Relaxed structures: RuNi2Cu

Biaxial strain was applied to RuNi2Cu in the (11-20) plane. Positive strain is tensile. The atoms and the rest of the lattice relaxed, so that the only stress is the imposed one.

RuNi2Cu (P-6m2), relaxed in HSE06:
{"group": "P-6m2", "cell": {"a": 2.582, "c": 8.102}, "sites": [["Cu", "1b", 0, 0, 0.5], ["Ni", "2h", "1/3", "2/3", 0.247], ["Ru", "1a", 0, 0, 0]]}

RuNi2Cu (P-6m2), relaxed in HSE03:
{"group": "P-6m2", "cell": {"a": 2.584, "c": 8.11}, "sites": [["Cu", "1b", 0, 0, 0.5], ["Ni", "2h", "1/3", "2/3", 0.2471], ["Ru", "1a", 0, 0, 0]]}

RuNi2Cu (P-6m2), -0.5% biaxial strain in the (11-20) plane, relaxed in r2SCAN:
{"group": "Amm2", "cell": {"a": 8.068, "b": 2.586, "c": 4.438}, "sites": [["Cu", "2b", 0.5, 0, 0.9983], ["Ni", "4c", 0.2514, 0, 0.3343], ["Ru", "2a", 0, 0, 0.9996]]}

RuNi2Cu (P-6m2), -0.5% biaxial strain in the (11-20) plane, relaxed in PBEsol:
{"group": "Amm2", "cell": {"a": 8.054, "b": 2.575, "c": 4.419}, "sites": [["Cu", "2b", 0.5, 0, 0.9984], ["Ni", "4c", 0.2516, 0, 0.3343], ["Ru", "2a", 0, 0, 0.9996]]}

RuNi2Cu (P-6m2), -0.5% biaxial strain in the (11-20) plane, relaxed in r2SCAN+rVV10:
{"group": "Amm2", "cell": {"a": 8.042, "b": 2.577, "c": 4.422}, "sites": [["Cu", "2b", 0.5, 0, 0.9983], ["Ni", "4c", 0.2518, 0, 0.3344], ["Ru", "2a", 0, 0, 0.9996]]}

RuNi2Cu (P-6m2), -0.5% biaxial strain in the (11-20) plane, relaxed in HSE06:
{"group": "Amm2", "cell": {"a": 8.063, "b": 2.594, "c": 4.451}, "sites": [["Cu", "2b", 0.5, 0, 0.998], ["Ni", "4c", 0.2475, 0, 0.3345], ["Ru", "2a", 0, 0, 0.9998]]}

RuNi2Cu (P-6m2), -0.5% biaxial strain in the (11-20) plane, relaxed in HSE03:
{"group": "Amm2", "cell": {"a": 8.071, "b": 2.596, "c": 4.454}, "sites": [["Cu", "2b", 0.5, 0, 0.998], ["Ni", "4c", 0.2476, 0, 0.3345], ["Ru", "2a", 0, 0, 0.9997]]}

RuNi2Cu (P-6m2), +0.5% biaxial strain in the (11-20) plane, relaxed in r2SCAN:
{"group": "Amm2", "cell": {"a": 8.149, "b": 2.565, "c": 4.482}, "sites": [["Cu", "2b", 0.5, 0, 0.9985], ["Ni", "4c", 0.2508, 0, 0.6676], ["Ru", "2a", 0, 0, 0.9996]]}

RuNi2Cu (P-6m2), +0.5% biaxial strain in the (11-20) plane, relaxed in PBEsol:
{"group": "Amm2", "cell": {"a": 8.135, "b": 2.554, "c": 4.463}, "sites": [["Cu", "2b", 0.5, 0, 0.9986], ["Ni", "4c", 0.2509, 0, 0.6676], ["Ru", "2a", 0, 0, 0.9996]]}

RuNi2Cu (P-6m2), +0.5% biaxial strain in the (11-20) plane, relaxed in r2SCAN+rVV10:
{"group": "Amm2", "cell": {"a": 8.122, "b": 2.556, "c": 4.467}, "sites": [["Cu", "2b", 0.5, 0, 0.9985], ["Ni", "4c", 0.2511, 0, 0.6676], ["Ru", "2a", 0, 0, 0.9996]]}

RuNi2Cu (P-6m2), +0.5% biaxial strain in the (11-20) plane, relaxed in HSE06:
{"group": "Amm2", "cell": {"a": 8.144, "b": 2.572, "c": 4.495}, "sites": [["Cu", "2b", 0.5, 0, 0.9981], ["Ni", "4c", 0.2465, 0, 0.6678], ["Ru", "2a", 0, 0, 0.9997]]}

RuNi2Cu (P-6m2), +0.5% biaxial strain in the (11-20) plane, relaxed in HSE03:
{"group": "Amm2", "cell": {"a": 8.152, "b": 2.574, "c": 4.499}, "sites": [["Cu", "2b", 0.5, 0, 0.9981], ["Ni", "4c", 0.2466, 0, 0.6677], ["Ru", "2a", 0, 0, 0.9997]]}

RuNi2Cu (P-6m2), +1% biaxial strain in the (11-20) plane, relaxed in r2SCAN:
{"group": "Amm2", "cell": {"a": 8.189, "b": 2.555, "c": 4.505}, "sites": [["Cu", "2b", 0.5, 0, 0.9971], ["Ni", "4c", 0.2504, 0, 0.6685], ["Ru", "2a", 0, 0, 0.9993]]}

RuNi2Cu (P-6m2), +1% biaxial strain in the (11-20) plane, relaxed in PBEsol:
{"group": "Amm2", "cell": {"a": 8.176, "b": 2.545, "c": 4.486}, "sites": [["Cu", "2b", 0.5, 0, 0.9972], ["Ni", "4c", 0.2506, 0, 0.6684], ["Ru", "2a", 0, 0, 0.9992]]}

RuNi2Cu (P-6m2), +1% biaxial strain in the (11-20) plane, relaxed in r2SCAN+rVV10:
{"group": "Amm2", "cell": {"a": 8.163, "b": 2.546, "c": 4.489}, "sites": [["Cu", "2b", 0.5, 0, 0.997], ["Ni", "4c", 0.2508, 0, 0.6685], ["Ru", "2a", 0, 0, 0.9993]]}

RuNi2Cu (P-6m2), +1% biaxial strain in the (11-20) plane, relaxed in HSE06:
{"group": "Amm2", "cell": {"a": 8.185, "b": 2.562, "c": 4.518}, "sites": [["Cu", "2b", 0.5, 0, 0.9964], ["Ni", "4c", 0.2461, 0, 0.6688], ["Ru", "2a", 0, 0, 0.9993]]}

RuNi2Cu (P-6m2), +1% biaxial strain in the (11-20) plane, relaxed in HSE03:
{"group": "Amm2", "cell": {"a": 8.192, "b": 2.564, "c": 4.521}, "sites": [["Cu", "2b", 0.5, 0, 0.9965], ["Ni", "4c", 0.2462, 0, 0.6687], ["Ru", "2a", 0, 0, 0.9993]]}

RuNi2Cu (P-6m2), +1% biaxial strain in the (11-20) plane, other dimensions held, relaxed in r2SCAN:
{"group": "Amm2", "cell": {"a": 8.189, "b": 2.575, "c": 4.505}, "sites": [["Cu", "2b", 0.5, 0, 0.9983], ["Ni", "4c", 0.2501, 0, 0.6677], ["Ru", "2a", 0, 0, 0.9996]]}

RuNi2Cu (P-6m2), +1% biaxial strain in the (11-20) plane, other dimensions held, relaxed in PBEsol:
{"group": "Amm2", "cell": {"a": 8.176, "b": 2.564, "c": 4.486}, "sites": [["Cu", "2b", 0.5, 0, 0.9984], ["Ni", "4c", 0.2503, 0, 0.6677], ["Ru", "2a", 0, 0, 0.9996]]}

RuNi2Cu (P-6m2), +1% biaxial strain in the (11-20) plane, other dimensions held, relaxed in r2SCAN+rVV10:
{"group": "Amm2", "cell": {"a": 8.163, "b": 2.566, "c": 4.489}, "sites": [["Cu", "2b", 0.5, 0, 0.9983], ["Ni", "4c", 0.2505, 0, 0.6677], ["Ru", "2a", 0, 0, 0.9996]]}

RuNi2Cu (P-6m2), +1% biaxial strain in the (11-20) plane, other dimensions held, relaxed in HSE06:
{"group": "Amm2", "cell": {"a": 8.185, "b": 2.582, "c": 4.518}, "sites": [["Cu", "2b", 0.5, 0, 0.9978], ["Ni", "4c", 0.2457, 0, 0.6679], ["Ru", "2a", 0, 0, 0.9997]]}

RuNi2Cu (P-6m2), +1% biaxial strain in the (11-20) plane, other dimensions held, relaxed in HSE03:
{"group": "Amm2", "cell": {"a": 8.192, "b": 2.585, "c": 4.521}, "sites": [["Cu", "2b", 0.5, 0, 0.9979], ["Ni", "4c", 0.2458, 0, 0.6679], ["Ru", "2a", 0, 0, 0.9997]]}
